Relaxed structures: Rb2NaCaF6

Hydrostatic pressure was applied to Rb2NaCaF6. The atoms and the lattice relaxed at each pressure.

Rb2NaCaF6 (Fm-3m), relaxed in SCAN+rVV10 (VASP):
{"group": "Fm-3m", "cell": {"a": 8.761}, "sites": [["Ca", "4b", 0, 0, 0.5], ["F", "24e", 0, 0, 0.2489], ["Na", "4a", 0, 0, 0], ["Rb", "8c", 0.25, 0.25, 0.25]]}

Rb2NaCaF6 (Fm-3m), relaxed in HISS (our DFT code):
{"group": "Fm-3m", "cell": {"a": 8.915}, "sites": [["Ca", "4b", 0, 0, 0.5], ["F", "24e", 0, 0, 0.2517], ["Na", "4a", 0, 0, 0], ["Rb", "8c", 0.25, 0.25, 0.25]]}

Rb2NaCaF6 (Fm-3m), relaxed in AM05 (SIESTA):
{"group": "Fm-3m", "cell": {"a": 8.966}, "sites": [["Ca", "4b", 0, 0, 0.5], ["F", "24e", 0, 0, 0.2526], ["Na", "4a", 0, 0, 0], ["Rb", "8c", 0.25, 0.25, 0.25]]}

Rb2NaCaF6 (Fm-3m), at 3 GPa, relaxed in r2SCAN (our DFT code):
{"group": "Fm-3m", "cell": {"a": 8.652}, "sites": [["Ca", "4b", 0, 0, 0.5], ["F", "24e", 0, 0, 0.2485], ["Na", "4a", 0, 0, 0], ["Rb", "8c", 0.25, 0.25, 0.25]]}

Rb2NaCaF6 (Fm-3m), at 3 GPa, relaxed in PBEsol (our DFT code):
{"group": "Fm-3m", "cell": {"a": 8.646}, "sites": [["Ca", "4b", 0, 0, 0.5], ["F", "24e", 0, 0, 0.2494], ["Na", "4a", 0, 0, 0], ["Rb", "8c", 0.25, 0.25, 0.25]]}

Rb2NaCaF6 (Fm-3m), at 3 GPa, relaxed in SCAN+rVV10 (VASP):
{"group": "Fm-3m", "cell": {"a": 8.592}, "sites": [["Ca", "4b", 0, 0, 0.5], ["F", "24e", 0, 0, 0.2475], ["Na", "4a", 0, 0, 0], ["Rb", "8c", 0.25, 0.25, 0.25]]}

Rb2NaCaF6 (Fm-3m), at 3 GPa, relaxed in HISS (our DFT code):
{"group": "Fm-3m", "cell": {"a": 8.698}, "sites": [["Ca", "4b", 0, 0, 0.5], ["F", "24e", 0, 0, 0.2493], ["Na", "4a", 0, 0, 0], ["Rb", "8c", 0.25, 0.25, 0.25]]}

Rb2NaCaF6 (Fm-3m), at 3 GPa, relaxed in HSE06 (our DFT code):
{"group": "Fm-3m", "cell": {"a": 8.731}, "sites": [["Ca", "4b", 0, 0, 0.5], ["F", "24e", 0, 0, 0.2496], ["Na", "4a", 0, 0, 0], ["Rb", "8c", 0.25, 0.25, 0.25]]}

Rb2NaCaF6 (Fm-3m), at 6 GPa, relaxed in r2SCAN (our DFT code):
{"group": "Fm-3m", "cell": {"a": 8.505}, "sites": [["Ca", "4b", 0, 0, 0.5], ["F", "24e", 0, 0, 0.2472], ["Na", "4a", 0, 0, 0], ["Rb", "8c", 0.25, 0.25, 0.25]]}

Rb2NaCaF6 (Fm-3m), at 6 GPa, relaxed in PBEsol (our DFT code):
{"group": "Fm-3m", "cell": {"a": 8.49}, "sites": [["Ca", "4b", 0, 0, 0.5], ["F", "24e", 0, 0, 0.248], ["Na", "4a", 0, 0, 0], ["Rb", "8c", 0.25, 0.25, 0.25]]}

Rb2NaCaF6 (Fm-3m), at 6 GPa, relaxed in SCAN+rVV10 (VASP):
{"group": "Fm-3m", "cell": {"a": 8.452}, "sites": [["Ca", "4b", 0, 0, 0.5], ["F", "24e", 0, 0, 0.2463], ["Na", "4a", 0, 0, 0], ["Rb", "8c", 0.25, 0.25, 0.25]]}

Rb2NaCaF6 (Fm-3m), at 6 GPa, relaxed in HISS (our DFT code):
{"group": "Fm-3m", "cell": {"a": 8.542}, "sites": [["Ca", "4b", 0, 0, 0.5], ["F", "24e", 0, 0, 0.2478], ["Na", "4a", 0, 0, 0], ["Rb", "8c", 0.25, 0.25, 0.25]]}

Rb2NaCaF6 (Fm-3m), at 6 GPa, relaxed in HSE06 (our DFT code):
{"group": "Fm-3m", "cell": {"a": 8.571}, "sites": [["Ca", "4b", 0, 0, 0.5], ["F", "24e", 0, 0, 0.248], ["Na", "4a", 0, 0, 0], ["Rb", "8c", 0.25, 0.25, 0.25]]}

Rb2NaCaF6 (Fm-3m), at 9 GPa, relaxed in r2SCAN (our DFT code):
{"group": "Fm-3m", "cell": {"a": 8.388}, "sites": [["Ca", "4b", 0, 0, 0.5], ["F", "24e", 0, 0, 0.2463], ["Na", "4a", 0, 0, 0], ["Rb", "8c", 0.25, 0.25, 0.25]]}

Rb2NaCaF6 (Fm-3m), at 9 GPa, relaxed in PBEsol (our DFT code):
{"group": "Fm-3m", "cell": {"a": 8.367}, "sites": [["Ca", "4b", 0, 0, 0.5], ["F", "24e", 0, 0, 0.247], ["Na", "4a", 0, 0, 0], ["Rb", "8c", 0.25, 0.25, 0.25]]}

Rb2NaCaF6 (Fm-3m), at 9 GPa, relaxed in SCAN+rVV10 (VASP):
{"group": "Fm-3m", "cell": {"a": 8.346}, "sites": [["Ca", "4b", 0, 0, 0.5], ["F", "24e", 0, 0, 0.2454], ["Na", "4a", 0, 0, 0], ["Rb", "8c", 0.25, 0.25, 0.25]]}

Rb2NaCaF6 (Fm-3m), at 9 GPa, relaxed in HISS (our DFT code):
{"group": "Fm-3m", "cell": {"a": 8.418}, "sites": [["Ca", "4b", 0, 0, 0.5], ["F", "24e", 0, 0, 0.2467], ["Na", "4a", 0, 0, 0], ["Rb", "8c", 0.25, 0.25, 0.25]]}

Rb2NaCaF6 (Fm-3m), at 9 GPa, relaxed in HSE06 (our DFT code):
{"group": "Fm-3m", "cell": {"a": 8.445}, "sites": [["Ca", "4b", 0, 0, 0.5], ["F", "24e", 0, 0, 0.247], ["Na", "4a", 0, 0, 0], ["Rb", "8c", 0.25, 0.25, 0.25]]}

Rb2NaCaF6 (Fm-3m), at 12 GPa, relaxed in r2SCAN (our DFT code):
{"group": "Fm-3m", "cell": {"a": 8.289}, "sites": [["Ca", "4b", 0, 0, 0.5], ["F", "24e", 0, 0, 0.2456], ["Na", "4a", 0, 0, 0], ["Rb", "8c", 0.25, 0.25, 0.25]]}

Rb2NaCaF6 (Fm-3m), at 12 GPa, relaxed in PBEsol (our DFT code):
{"group": "Fm-3m", "cell": {"a": 8.265}, "sites": [["Ca", "4b", 0, 0, 0.5], ["F", "24e", 0, 0, 0.2462], ["Na", "4a", 0, 0, 0], ["Rb", "8c", 0.25, 0.25, 0.25]]}

Rb2NaCaF6 (Fm-3m), at 12 GPa, relaxed in SCAN+rVV10 (VASP):
{"group": "Fm-3m", "cell": {"a": 8.252}, "sites": [["Ca", "4b", 0, 0, 0.5], ["F", "24e", 0, 0, 0.2447], ["Na", "4a", 0, 0, 0], ["Rb", "8c", 0.25, 0.25, 0.25]]}

Rb2NaCaF6 (Fm-3m), at 12 GPa, relaxed in HISS (our DFT code):
{"group": "Fm-3m", "cell": {"a": 8.316}, "sites": [["Ca", "4b", 0, 0, 0.5], ["F", "24e", 0, 0, 0.2459], ["Na", "4a", 0, 0, 0], ["Rb", "8c", 0.25, 0.25, 0.25]]}

Rb2NaCaF6 (Fm-3m), at 12 GPa, relaxed in HSE06 (our DFT code):
{"group": "Fm-3m", "cell": {"a": 8.341}, "sites": [["Ca", "4b", 0, 0, 0.5], ["F", "24e", 0, 0, 0.2461], ["Na", "4a", 0, 0, 0], ["Rb", "8c", 0.25, 0.25, 0.25]]}

Rb2NaCaF6 (Fm-3m), at 12 GPa, relaxed in AM05 (SIESTA):
{"group": "Fm-3m", "cell": {"a": 8.328}, "sites": [["Ca", "4b", 0, 0, 0.5], ["F", "24e", 0, 0, 0.2467], ["Na", "4a", 0, 0, 0], ["Rb", "8c", 0.25, 0.25, 0.25]]}
